Relaxed structures: SnS2

In SnS2, a fraction x of the Sn atoms was replaced by Nb. Every composition used one cell of 12 atoms with 4 of these sites, and the atoms and the lattice relaxed.

SnS2 (P-3m1), relaxed in optB88-vdW (CP2K):
{"group": "P-3m1", "cell": {"a": 3.755, "c": 5.804}, "sites": [["S", "2d", "1/3", "2/3", 0.2559], ["Sn", "1a", 0, 0, 0]]}

NbSn3S8 (P-3m1), relaxed in r2SCAN+D3(BJ) (our DFT code):
{"group": "P-3m1", "cell": {"a": 7.308, "c": 5.857}, "sites": [["Nb", "1a", 0, 0, 0], ["S", "2d", "1/3", "2/3", 0.75], ["S", "6i", 0.1608, 0.3217, 0.2448], ["Sn", "3e", 0, 0.5, 0]]}

NbSn3S8 (P-3m1), relaxed in rVV10 (our DFT code):
{"group": "P-3m1", "cell": {"a": 7.462, "c": 5.773}, "sites": [["Nb", "1a", 0, 0, 0], ["S", "2d", "1/3", "2/3", 0.2599], ["S", "6i", 0.1589, 0.3179, 0.7479], ["Sn", "3e", 0, 0.5, 0]]}

NbSn3S8 (P-3m1), relaxed in optPBE-vdW (VASP):
{"group": "P-3m1", "cell": {"a": 7.423, "c": 5.973}, "sites": [["Nb", "1a", 0, 0, 0], ["S", "2d", "1/3", "2/3", 0.7493], ["S", "6i", 0.1591, 0.3182, 0.2435], ["Sn", "3e", 0, 0.5, 0]]}

NbSn3S8 (P-3m1), relaxed in HSE06+D3(BJ) (our DFT code):
{"group": "P-3m1", "cell": {"a": 7.224, "c": 5.649}, "sites": [["Nb", "1a", 0, 0, 0], ["S", "2d", "1/3", "2/3", 0.7427], ["S", "6i", 0.1608, 0.3215, 0.2531], ["Sn", "3e", 0, 0.5, 0]]}

NbSnS4 (P2/m), relaxed in optPBE-vdW (VASP):
{"group": "P2/m", "cell": {"a": 5.864, "b": 3.581, "c": 6.554, "beta": 90.84}, "sites": [["Nb", "1a", 0, 0, 0], ["S", "2m", 0.2479, 0, 0.3104], ["S", "2n", 0.2448, 0.5, 0.8472], ["Sn", "1f", 0, 0.5, 0.5]]}

Nb3SnS8 (P-3m1), unstable to distortion according to a learned potential, relaxed in rVV10 (our DFT code):
{"group": "P-3m1", "cell": {"a": 7.243, "c": 5.719}, "sites": [["Nb", "3e", 0, 0.5, 0], ["S", "2d", "1/3", "2/3", 0.2554], ["S", "6i", 0.1768, 0.3535, 0.7465], ["Sn", "1a", 0, 0, 0]]}

Nb3SnS8 (P-3m1), unstable to distortion according to a learned potential, relaxed in optPBE-vdW (VASP):
{"group": "P-3m1", "cell": {"a": 7.2, "c": 5.87}, "sites": [["Nb", "3e", 0, 0.5, 0], ["S", "2d", "1/3", "2/3", 0.7515], ["S", "6i", 0.1764, 0.3528, 0.247], ["Sn", "1a", 0, 0, 0]]}

Nb3SnS8 (P-3m1), unstable to distortion according to a learned potential, relaxed in HSE06+D3(BJ) (our DFT code):
{"group": "P-3m1", "cell": {"a": 6.98, "c": 5.53}, "sites": [["Nb", "3e", 0, 0.5, 0], ["S", "2d", "1/3", "2/3", 0.7367], ["S", "6i", 0.1739, 0.3479, 0.261], ["Sn", "1a", 0, 0, 0]]}
